Monoclinic ZrNbO4 from first principles

ZrNbO4 was modelled from ZrTiO4 (P21; itself made from ZrO2 by substitution) by replacing Ti by Nb.

Method
LDA: plane-wave DFT (VASP), gave the structure
SevenNet-0: machine-learned potential, relaxed for itself

Computing times, on virtual CPUs of a shared server
Method | k-points | One run
LDA (VASP) | 7×7×7 | 3.6 min on 4 CPUs
r2SCAN+rVV10 (VASP) | 7×7×7 | 4 min on 12 CPUs
SevenNet-0 | n/a | under 1 s on 1 CPU
One run is the wall time to compute the 12-atom cell from scratch, at fixed geometry with those k-points, plus any analysis of its bands, orbitals and charges, which differs between methods.

Structure
data_ZrNbO4
_symmetry_space_group_name_H-M 'P21'
_symmetry_Int_Tables_number 4
_cell_length_a 5.027
_cell_length_b 5.08
_cell_length_c 5.245
_cell_angle_alpha 90
_cell_angle_beta 101.75
_cell_angle_gamma 90
loop_
_atom_site_label
_atom_site_fract_x
_atom_site_fract_y
_atom_site_fract_z
O1 0.057 0.1693 0.5862
O2 0.0782 0.3417 0.1026
O3 0.4407 0.7518 0.2384
O4 0.5664 0.2438 0.2721
Nb1 0.2803 0.4481 0.4586
Zr1 0.2823 0.0452 0.9566

Properties
Method | Formation energy (eV/atom) | Volume per atom (Å³) | Bulk modulus (GPa)
LDA | −3.400 | 10.93 | n/a
SevenNet-0 | −2.884 | 11.72 | 144

It has no band gap in LDA, and the states at the Fermi level are mainly Nb d.

Stability
At 0 K, SevenNet-0 finds no imaginary vibration at the zone centre.